NbIrNiAl (P42/mmc)

This crystal was built from NbIrCuAl (F-43m) by rearranging the Al and Nb atoms into a pattern of space group P42/mmc, then replacing Cu by Ni.

How was it computed?
r2SCAN: meta-GGA DFT (VASP), gave the structure
PBEsol: plane-wave DFT (VASP), relaxed for itself
PET-OMat-S: machine-learned potential, relaxed for itself

Computing times, on virtual CPUs of a shared Intel Xeon server
Method | k-points | One run
r2SCAN (VASP) | 8×8×7 | 5.2 min on 2 CPUs
PBEsol (VASP) | 8×8×7 | 2.2 min on 1 CPU
SCAN (VASP) | 8×8×7 | 7.9 min on 2 CPUs
PET-OMat-S | n/a | under 1 s on 1 CPU
One run is the wall time to compute the 8-atom cell from scratch, at fixed geometry with those k-points, plus any analysis of its bands, orbitals and charges, which differs between methods.

A machine-learned potential finds that this structure, once disturbed, distorts and gains at least 44 meV per atom. The properties listed below are for a state with no moment on Ni. Optical values are for the mean permittivity over polarisations, from direct transitions, broadened by 0.1 eV or more, and lack excitons, local fields and phonons. They have a k-mesh of their own (12×12×12), which can leave them a few per cent off. Free electrons have Gaussian fillings of 0.2 eV here, and an assumed damping of 0.1 eV. In tests on known metals, the reflectance of orange or red light was typically 5 points off, but up to 30 in coloured ones such as copper and gold. In tests on known crystals, the index and extinction at 193 nm were typically 0.1 off, and at times 0.6. The density of states is a broadened average over interpolated bands, and can be 20% or more from the value at the Fermi level itself.

What does the calculation predict?
Property | Method and value
Formation energy (eV/atom) | r2SCAN gives −0.532, PBEsol gives −0.484, PET-OMat-S gives −0.459
Volume per atom (Å³) | r2SCAN gives 14.29, PBEsol gives 14.12, PET-OMat-S gives 14.63
Reflectance at 589 nm (%) | r2SCAN gives 49.3, PBEsol gives 51.0
Refractive index at 589 nm | r2SCAN gives 3.45, PBEsol gives 3.36
Extinction coefficient at 193 nm | r2SCAN gives 2.44, PBEsol gives 2.38
Density of states at E_F (states/eV per atom) | r2SCAN gives 0.63, PBEsol gives 0.66

It has no band gap in r2SCAN, and the states at the Fermi level are mainly Ni d and Nb d.

What is known of its stability?
At 0 K, PET-OMat-S finds it unstable, with imaginary vibration at the zone centre (down to 101i cm⁻¹).

Where are the atoms?
The crystal is tetragonal (P42/mmc). Its primitive cell in POSCAR format:
NbIrNiAl
1.0
3.1762 0 3.1762
3.1762 0 -3.1762
0 5.6659 0
Al Nb Ni Ir
2 2 2 2
Direct
0 0 0.5
0 0 0
0.5 0.5 0
0.5 0.5 0.5
0.5 0 0.25
0 0.5 0.75
0.5 0 0.75
0 0.5 0.25